Relaxed structures: Ta3WMo3

Biaxial strain was applied to Ta3WMo3 in the (0001) plane. Positive strain is tensile. The atoms and the rest of the lattice relaxed, so that the only stress is the imposed one.

Ta3WMo3 (R3m), -0.75% biaxial strain in the (0001) plane, relaxed in PBEsol (VASP):
{"group": "R3m", "cell": {"a": 4.467, "c": 19.618}, "sites": [["Mo", "3a", 0, 0, 0.2862], ["Mo", "3a", 0, 0, 0.4281], ["Mo", "3a", 0, 0, 0.856], ["Ta", "3a", 0, 0, 0.5702], ["Ta", "3a", 0, 0, 0.7181], ["Ta", "3a", 0, 0, 0.9974], ["W", "3a", 0, 0, 0.144]]}

Ta3WMo3 (R3m), -1.5% biaxial strain in the (0001) plane, relaxed in PBEsol (VASP):
{"group": "R3m", "cell": {"a": 4.433, "c": 19.799}, "sites": [["Mo", "3a", 0, 0, 0.1441], ["Mo", "3a", 0, 0, 0.5719], ["Mo", "3a", 0, 0, 0.7138], ["Ta", "3a", 0, 0, 0.0026], ["Ta", "3a", 0, 0, 0.2819], ["Ta", "3a", 0, 0, 0.4298], ["W", "3a", 0, 0, 0.856]]}

Ta3WMo3 (R3m), -2.25% biaxial strain in the (0001) plane, relaxed in PBEsol (VASP):
{"group": "R3m", "cell": {"a": 4.4, "c": 19.987}, "sites": [["Mo", "3a", 0, 0, 0.2862], ["Mo", "3a", 0, 0, 0.4282], ["Mo", "3a", 0, 0, 0.8559], ["Ta", "3a", 0, 0, 0.5702], ["Ta", "3a", 0, 0, 0.7181], ["Ta", "3a", 0, 0, 0.9974], ["W", "3a", 0, 0, 0.144]]}

Ta3WMo3 (R3m), -2.25% biaxial strain in the (0001) plane, other dimensions held, relaxed in PBEsol (VASP):
{"group": "R3m", "cell": {"a": 4.4, "c": 19.453}, "sites": [["Mo", "3a", 0, 0, 0.2862], ["Mo", "3a", 0, 0, 0.428], ["Mo", "3a", 0, 0, 0.8561], ["Ta", "3a", 0, 0, 0.5702], ["Ta", "3a", 0, 0, 0.7179], ["Ta", "3a", 0, 0, 0.9975], ["W", "3a", 0, 0, 0.144]]}
